Relaxed structures: NpPd2Si2

Films of NpPd2Si2 with (100) faces were cut to different thicknesses. Each has the bulk's composition, and bare surfaces. The in-plane lattice was held at the bulk's, and all atoms relaxed.

NpPd2Si2 (I4/mmm), spin-polarized, not the ground state, relaxed in PBEsol (our DFT code):
{"group": "I4/mmm", "cell": {"a": 4.014, "c": 10.247}, "sites": [["Np", "2a", 0, 0, 0], ["Pd", "4d", 0, 0.5, 0.25], ["Si", "4e", 0, 0, 0.3875]]}

NpPd2Si2 (I4/mmm), spin-polarized, not the ground state, relaxed in r2SCAN (VASP):
{"group": "I4/mmm", "cell": {"a": 4.111, "c": 10.227}, "sites": [["Np", "2a", 0, 0, 0], ["Pd", "4d", 0, 0.5, 0.25], ["Si", "4e", 0, 0, 0.3853]]}

The (100) surface of NpPd2Si2 (I4/mmm), 4.0 Å film, spin-polarized, not the ground state, relaxed in PBEsol (our DFT code):
10
Lattice="10.2469 0 0 0 4.0139 0 0 0 15.0033" pbc="T T F"
Si 1.256 2.007 6.378
Si 8.991 2.007 6.378
Pd 2.516 0 6.568
Pd 7.731 0 6.568
Np 5.123 2.007 6.91
Np 0 0 8.094
Pd 2.608 2.007 8.436
Pd 7.639 2.007 8.436
Si 3.867 0 8.625
Si 6.38 0 8.625

The (100) surface of NpPd2Si2 (I4/mmm), 4.0 Å film, spin-polarized, not the ground state, relaxed in r2SCAN (VASP):
10
Lattice="10.2274 0 0 0 4.1114 0 0 0 15.0033" pbc="T T F"
Si 1.253 2.056 6.355
Si 8.974 2.056 6.355
Pd 2.453 0 6.585
Pd 7.774 0 6.585
Np 5.114 2.056 6.852
Np 0 0 8.151
Pd 2.66 2.056 8.418
Pd 7.567 2.056 8.418
Si 3.861 0 8.648
Si 6.367 0 8.648

The (100) surface of NpPd2Si2 (I4/mmm), 6.0 Å film, spin-polarized, not the ground state, relaxed in PBEsol (our DFT code):
15
Lattice="10.2469 0 0 0 4.0139 0 0 0 17.0065" pbc="T T F"
Si 1.198 2.007 6.409
Si 9.049 2.007 6.409
Pd 2.44 0 6.606
Pd 7.807 0 6.606
Np 5.123 2.007 6.662
Np 0 0 8.503
Si 3.94 0 8.503
Si 6.306 0 8.503
Pd 2.538 2.007 8.503
Pd 7.709 2.007 8.503
Np 5.123 2.007 10.344
Pd 2.44 0 10.401
Pd 7.807 0 10.401
Si 1.198 2.007 10.597
Si 9.049 2.007 10.597

The (100) surface of NpPd2Si2 (I4/mmm), 6.0 Å film, spin-polarized, not the ground state, relaxed in r2SCAN (VASP):
15
Lattice="10.2274 0 0 0 4.1114 0 0 0 17.0065" pbc="T T F"
Si 1.2 2.056 6.346
Si 9.027 2.056 6.346
Pd 2.411 0 6.601
Pd 7.817 0 6.601
Np 5.114 2.056 6.591
Np 0 0 8.503
Si 3.921 0 8.503
Si 6.307 0 8.503
Pd 2.522 2.056 8.503
Pd 7.706 2.056 8.503
Pd 2.411 0 10.405
Pd 7.817 0 10.405
Np 5.114 2.056 10.415
Si 1.2 2.056 10.66
Si 9.027 2.056 10.66
